Ti2Fe2Rh2InAl (P-4m2)

This crystal was derived from Ti2Fe2Rh2GaAl (P-4m2) by replacing Ga by In.

PBEsol: plane-wave DFT, gave the structure
PET-OMat-S: machine-learned potential, relaxed for itself
r2SCAN: meta-GGA DFT, relaxed for itself
HSE06: hybrid DFT, relaxed for itself

Computing times, on virtual CPUs of a shared AMD EPYC server
Method | k-points | One run
PBEsol | 10×10×7 | 62 s on 1 CPU
r2SCAN | 10×10×7 | 59 s on 1 CPU
HSE06 | 10×10×7 | 1.6 min on 12 CPUs
HSE03 | 10×10×7 | 56 s on 12 CPUs
PET-OMat-S | n/a | under 1 s on 1 CPU
One run is the wall time to compute the 8-atom cell from scratch, at fixed geometry with those k-points, plus any analysis of its bands, orbitals and charges, which differs between methods.

The properties listed below are for a state with no moment on Fe. The density of states is a broadened average over interpolated bands, and can be 20% or more from the value at the Fermi level itself.

data_Ti2Fe2Rh2InAl
_symmetry_space_group_name_H-M 'P-4m2'
_symmetry_Int_Tables_number 115
_cell_length_a 4.239
_cell_length_b 4.239
_cell_length_c 6.043
_cell_angle_alpha 90
_cell_angle_beta 90
_cell_angle_gamma 90
loop_
_atom_site_label
_atom_site_fract_x
_atom_site_fract_y
_atom_site_fract_z
Al1 0 0 0.5
Ti1 0 0 0
Ti2 0.5 0.5 0.5
Fe1 0 0.5 0.2602
In1 0.5 0.5 0
Rh1 0.5 0 0.2633

Formation energy (eV/atom): PBEsol gives −0.593, PET-OMat-S gives −0.558, r2SCAN gives −0.525, HSE06 gives −0.512
Volume per atom (Å³): PBEsol gives 13.57, PET-OMat-S gives 14.09, r2SCAN gives 13.79, HSE06 gives 13.70
Bulk modulus (GPa): PBEsol gives 205, PET-OMat-S gives 177, r2SCAN gives 202, HSE06 gives 204
Density of states at E_F (states/eV per atom): PBEsol gives 0.18
Shear modulus (GPa): PBEsol gives 106, PET-OMat-S gives 94, r2SCAN gives 116, HSE06 gives 133
Debye temperature from elasticity (K): PBEsol gives 491, PET-OMat-S gives 466, r2SCAN gives 514, HSE06 gives 548

It has no band gap in PBEsol, and the states at the Fermi level are mainly Fe d and Rh d.

At 0 K, PBEsol finds no imaginary vibration at the zone centre.